Li2NbPO6 (R-3)

Li2NbPO6 was derived from Li2NbBiO6 (R-3; itself made from LiNbO3 by substitution) by replacing Bi by P.

The geometry is from HSE06 (our DFT code, 420 eV cutoff) under symmetry constraints. Values from r2SCAN (our DFT code), the machine-learned potential SevenNet-0 and r2SCAN+D3(BJ)-ATM (our DFT code) follow a separate relaxation.

Computing times, on virtual CPUs of a shared AMD EPYC server
Method | k-points | One run
HSE06 (our DFT code) | 6×6×6 | 40 s on 2 CPUs
HSE06 (VASP) | 3×3×3 | not given
r2SCAN (our DFT code) | 6×6×6 | 22 s on 1 CPU
r2SCAN+D3(BJ)-ATM (our DFT code) | 6×6×6 | 40 s on 1 CPU
r2SCANh (VASP) | 3×3×3 | not given
SevenNet-0 | n/a | under 1 s on 1 CPU
PBEsol+DMFT (w2dynamics) | 8×8×8 | not given
One run is the wall time to compute the 10-atom cell from scratch, at fixed geometry with those k-points, plus any analysis of its bands, orbitals and charges, which differs between methods. Semilocal runs correct the energies, forces and stresses of HSE06 (VASP) and r2SCANh (VASP) for a coarse k-mesh, and a single run's time leaves them out. DMFT's k-points and times are for primitive cells, which can have fewer atoms, and one run covers its bands and all the iterations of its loop.

The formation energy's elemental references include orthorhombic P.

{"space_group": "R-3 (No. 148, hexagonal axes)", "abc_angstrom": [4.936, 4.936, 12.479], "angles": [90, 90, 120], "sites": [["Li", "6c", 0, 0, 0.2322], ["O", "18f", 0.2499, 0.3029, 0.079], ["Nb", "3b", 0, 0, 0.5], ["P", "3a", 0, 0, 0]]}

Li has 3 O at 2.01 Å; Nb has 6 O at 1.96 Å; P has 6 O at 1.70 Å.

Property | Method and value
Band gap (eV) | HSE06 gives 4.81, r2SCAN gives 3.63, r2SCAN+D3(BJ)-ATM gives 3.65
Formation energy (eV/atom) | HSE06 gives −2.315, r2SCAN gives −2.432, SevenNet-0 gives −2.210, r2SCAN+D3(BJ)-ATM gives −2.471
Volume per atom (Å³) | HSE06 gives 8.78, r2SCAN gives 8.87, SevenNet-0 gives 9.17, r2SCAN+D3(BJ)-ATM gives 8.80
Bulk modulus (GPa) | SevenNet-0 gives 181
Harmonic-mean hole mass (m_e) | r2SCAN gives 2.03
Shear modulus (GPa) | SevenNet-0 gives 119
Debye temperature from elasticity (K) | SevenNet-0 gives 835
Highest TO phonon at Γ (cm⁻¹) | r2SCAN gives 930, SevenNet-0 gives 913

In HSE06 the gap is indirect. Dynamical mean-field theory (PBEsol+DMFT in w2dynamics; U = 3.1 eV and J = 0.48 eV on Nb d; a static U of 8 eV on O p and 2 eV on P p) describes the paramagnet at 600 K. Such results depend on U and J, and a gap is typically 0.6 eV off. The paramagnet is an insulator, whose states are 2% Nb d just below the gap and 78% just above. It has a gap of about 4.6 eV and no large unscreened d moment.

At 0 K, PBEsol in our DFT code finds no imaginary vibration at the zone centre.